Relaxed structures: VCo3

Films of VCo3 with (100) faces were cut to different thicknesses. Each has the bulk's composition, and bare surfaces. The in-plane lattice was held at the bulk's, and all atoms relaxed.

VCo3 (I4/mmm), spin-polarized, relaxed in PBEsol (GPAW):
{"group": "I4/mmm", "cell": {"a": 3.485, "c": 7.043}, "sites": [["Co", "2b", 0, 0, 0.5], ["Co", "4d", 0, 0.5, 0.25], ["V", "2a", 0, 0, 0]]}

The (100) surface of VCo3 (I4/mmm), 5.2 Å film, spin-polarized, relaxed in PBEsol (GPAW) (doubtful):
12
Lattice="7.0431 0 0 0 3.4851 0 0 0 16.4733" pbc="T T F"
Co 0 1.743 6.466
V 3.522 1.743 6.512
Co 1.744 0 6.57
Co 5.299 0 6.57
V 0 0 8.237
Co 3.522 0 8.237
Co 1.812 1.743 8.237
Co 5.232 1.743 8.237
Co 1.744 0 9.903
Co 5.299 0 9.903
Co 0 1.743 10.007
V 3.522 1.743 9.961

The (100) surface of VCo3 (I4/mmm), 6.9 Å film, spin-polarized, relaxed in PBEsol (GPAW) (doubtful):
16
Lattice="7.0431 0 0 0 3.4851 0 0 0 18.21" pbc="T T F"
Co 0 1.743 6.501
Co 1.706 0 6.566
Co 5.337 0 6.566
V 3.522 1.743 6.551
Co 3.522 0 8.133
Co 1.769 1.743 8.235
Co 5.274 1.743 8.235
V 0 0 8.252
Co 1.752 0 9.975
Co 5.291 0 9.975
V 3.522 1.743 9.958
Co 0 1.743 10.077
Co 1.816 1.743 11.644
Co 5.227 1.743 11.644
V 0 0 11.659
Co 3.522 0 11.709
